Rb2AsCl5 (I4mm)

Rb2AsCl5 was built from Cs2AsBr5 (I4mm) by replacing Cs by Rb, then replacing Br by Cl.

Our DFT code relaxed the cell in r2SCAN, with our DFT code's soft PAW datasets, plane waves to 500 eV, Gaussian smearing of 0.02 eV. That geometry also served for the hybrid HSE06 (VASP). A copy was also relaxed with PBEsol (our DFT code) and the machine-learned potential MACE-MPA-0.

Computing times, on virtual CPUs of a shared AMD EPYC server
Method | k-points | One run
r2SCAN (our DFT code) | 4×4×4 | 38 s on 1 CPU
PBEsol (our DFT code) | 4×4×4 | 24 s on 1 CPU
r2SCAN+D4 (our DFT code) | 4×4×4 | 25 s on 1 CPU
MGGAC (VASP) | 4×4×4 | not given
HISS (our DFT code) | 3×3×3 | 62 s on 1 CPU
HSE06 (VASP) | 3×3×3 | not given
MACE-MPA-0 | n/a | under 1 s on 1 CPU
One run is the wall time to compute the 8-atom cell from scratch, at fixed geometry with those k-points, plus any analysis of its bands, orbitals and charges, which differs between methods.

The crystal is tetragonal (I4mm). Its primitive cell in fractional coordinates:
a, b, c = 6.927, 6.927, 6.927 Å; α, β, γ = 114.38°, 114.38°, 100.04°
As 0.7572 0.7572 0
Cl 0.0037 0.0037 0
Cl 0.9883 0.5173 0
Cl 0.9883 0.9883 0.4709
Cl 0.5173 0.9883 0
Cl 0.5173 0.5173 0.5291
Rb 0.5029 0.0029 0.5
Rb 0.0029 0.5029 0.5

As has 5 Cl at 2.19 to 2.50 Å.

At 0 K, r2SCAN finds no imaginary vibration at the zone centre.

Property | r2SCAN | HSE06 | PBEsol | MACE-MPA-0
Band gap (eV) | 3.48 | 4.15 | 3.06 | n/a
Formation energy (eV/atom) | −1.565 | n/a | −1.419 | −1.493
Volume per atom (Å³) | 31.35 | n/a | 30.57 | 33.52
Mean static permittivity | 7.2 | n/a | 7.7 | n/a
Bulk modulus (GPa) | n/a | n/a | 12 | 10
Long-wavelength refractive index | 1.68 | n/a | 1.74 | n/a
Shear modulus (GPa) | n/a | n/a | 7 | 6
Debye temperature from elasticity (K) | n/a | n/a | 164 | 154
Highest TO phonon at Γ (cm⁻¹) | 383 | n/a | 375 | 358

In r2SCAN the gap is indirect; the valence edge is mainly Cl p; the conduction edge is mainly As p and Cl p. Local-orbital LDA in the program CP2K disagrees on the volume per atom, giving 27.98 Å³.